Relaxed structures: Pt4TiSi3

Biaxial strain was applied to Pt4TiSi3 in the (010) plane. Positive strain is tensile. Indices refer to the conventional cell of the ordered crystal (Pm). The atoms and the rest of the lattice relaxed, so that the only stress is the imposed one.

Pt4TiSi3 (Pm), -0.8% biaxial strain in the (010) plane, relaxed in PBEsol (VASP):
{"group": "Pm", "cell": {"a": 5.701, "b": 3.721, "c": 5.796, "beta": 93.94}, "sites": [["Pt", "1a", 0.7192, 0, 0.4895], ["Pt", "1a", 0.7764, 0, 0.9887], ["Pt", "1b", 0.1514, 0.5, 0.0117], ["Pt", "1b", 0.3446, 0.5, 0.4695], ["Si", "1a", 0.3972, 0, 0.169], ["Si", "1b", 0.5503, 0.5, 0.837], ["Si", "1b", 0.9227, 0.5, 0.3466], ["Ti", "1a", 0.1383, 0, 0.688]]}

Pt4TiSi3 (Pm), -1.6% biaxial strain in the (010) plane, relaxed in PBEsol (VASP):
{"group": "Pm", "cell": {"a": 5.655, "b": 3.768, "c": 5.75, "beta": 93.94}, "sites": [["Pt", "1a", 0.7179, 0, 0.4899], ["Pt", "1a", 0.7771, 0, 0.989], ["Pt", "1b", 0.1504, 0.5, 0.0096], ["Pt", "1b", 0.345, 0.5, 0.4693], ["Si", "1a", 0.3933, 0, 0.1686], ["Si", "1b", 0.5542, 0.5, 0.8384], ["Si", "1b", 0.9199, 0.5, 0.3484], ["Ti", "1a", 0.1421, 0, 0.6868]]}

Pt4TiSi3 (Pm), -2.4% biaxial strain in the (010) plane, relaxed in PBEsol (VASP):
{"group": "Pm", "cell": {"a": 5.609, "b": 3.816, "c": 5.703, "beta": 93.94}, "sites": [["Pt", "1a", 0.7172, 0, 0.4898], ["Pt", "1a", 0.7771, 0, 0.9887], ["Pt", "1b", 0.1489, 0.5, 0.0076], ["Pt", "1b", 0.346, 0.5, 0.4689], ["Si", "1a", 0.389, 0, 0.1685], ["Si", "1b", 0.5578, 0.5, 0.8398], ["Si", "1b", 0.9176, 0.5, 0.351], ["Ti", "1a", 0.1465, 0, 0.6857]]}

Pt4TiSi3 (Pm), -2.4% biaxial strain in the (010) plane, other dimensions held, relaxed in PBEsol (VASP):
{"group": "Pm", "cell": {"a": 5.609, "b": 3.675, "c": 5.703, "beta": 93.94}, "sites": [["Pt", "1a", 0.7154, 0, 0.4971], ["Pt", "1a", 0.781, 0, 0.9963], ["Pt", "1b", 0.1523, 0.5, 0.0068], ["Pt", "1b", 0.3432, 0.5, 0.4661], ["Si", "1a", 0.396, 0, 0.1675], ["Si", "1b", 0.5544, 0.5, 0.8361], ["Si", "1b", 0.9185, 0.5, 0.3446], ["Ti", "1a", 0.1393, 0, 0.6856]]}
